Computed properties of Ta3NbS10 (P4mm)

This crystal was derived from Ta3NbO10 (P4mm; itself made from Ta2O5 by substitution) by replacing O by S.

Method
Structure relaxed by PBE in the program VASP. Relaxed separately: the machine-learned potential MACE-MPA-0.

Computing times, on virtual CPUs of a shared server
Method | k-points | One run
PBE (VASP) | 5×5×3 | 3.1 min on 2 CPUs
MACE-MPA-0 | n/a | under 1 s on 1 CPU
One run is the wall time to compute the 14-atom cell from scratch, at fixed geometry with those k-points, plus any analysis of its bands, orbitals and charges, which differs between methods.

A machine-learned potential finds that this structure, once disturbed, distorts and gains at least 178 meV per atom. The density of states is a broadened average over interpolated bands, and can be 20% or more from the value at the Fermi level itself. The formation energy's elemental references include the S8 molecule.

Structure
The crystal is tetragonal (P4mm). Its primitive cell in extended XYZ format, in Å:
14
Lattice="6.5063 0 0 0 6.5063 0 0 0 11.38" pbc="T T T"
S 0 0 11.375
S 4.874 1.633 2.833
S 1.633 4.874 2.833
S 1.627 1.627 8.54
S 1.633 1.633 2.833
S 3.253 3.253 5.699
S 1.627 4.879 8.54
S 4.879 1.627 8.54
S 4.874 4.874 2.833
S 4.879 4.879 8.54
Nb 0 0 2.292
Ta 0 0 9.098
Ta 3.253 3.253 7.987
Ta 3.253 3.253 3.407

Properties
Formation energy (eV/atom): PBE gives −0.517, MACE-MPA-0 gives −0.487
Volume per atom (Å³): PBE gives 34.41, MACE-MPA-0 gives 34.81
Density of states within 0.4 eV of E_F (states/eV per atom): PBE gives 0.44

It has no band gap in PBE, and the states at the Fermi level are mainly S p and Ta d.

Stability
At 0 K, MACE-MPA-0 finds it unstable, with imaginary vibration at the zone centre (down to 94i cm⁻¹).